Relaxed structures: Sr3Ru2O7

In Sr3Ru2O7, every Ru atom was replaced by Zr or Hf. Each began in the structure of Sr3Ru2O7, and the atoms and the lattice relaxed within its symmetry.

Sr3Zr2O7 (I4/mmm), unstable to distortion according to a learned potential, relaxed in r2SCAN (VASP):
{"group": "I4/mmm", "cell": {"a": 4.141, "c": 20.992}, "sites": [["O", "2a", 0, 0, 0], ["O", "4e", 0, 0, 0.1992], ["O", "8g", 0, 0.5, 0.0981], ["Sr", "2b", 0, 0, 0.5], ["Sr", "4e", 0, 0, 0.3137], ["Zr", "4e", 0, 0, 0.1]]}

Sr3Hf2O7 (I4/mmm), unstable to distortion according to a learned potential, relaxed in r2SCAN (VASP):
{"group": "I4/mmm", "cell": {"a": 4.095, "c": 20.901}, "sites": [["Hf", "4e", 0, 0, 0.0993], ["O", "2a", 0, 0, 0], ["O", "4e", 0, 0, 0.198], ["O", "8g", 0, 0.5, 0.0976], ["Sr", "2b", 0, 0, 0.5], ["Sr", "4e", 0, 0, 0.3136]]}

Sr3Zr2O7 (I4/mmm), held on the lattice of Sr3Ru2O7, relaxed in r2SCAN (VASP):
{"group": "I4/mmm", "cell": {"a": 3.945, "c": 20.341}, "sites": [["O", "2a", 0, 0, 0], ["O", "4e", 0, 0, 0.2014], ["O", "8g", 0, 0.5, 0.0968], ["Sr", "2b", 0, 0, 0.5], ["Sr", "4e", 0, 0, 0.3139], ["Zr", "4e", 0, 0, 0.1006]]}

Sr3Zr2O7 (I4/mmm), held on the lattice of Sr3Ru2O7, relaxed in PBEsol (VASP):
{"group": "I4/mmm", "cell": {"a": 3.902, "c": 20.301}, "sites": [["O", "2a", 0, 0, 0], ["O", "4e", 0, 0, 0.2017], ["O", "8g", 0, 0.5, 0.0962], ["Sr", "2b", 0, 0, 0.5], ["Sr", "4e", 0, 0, 0.3139], ["Zr", "4e", 0, 0, 0.1008]]}
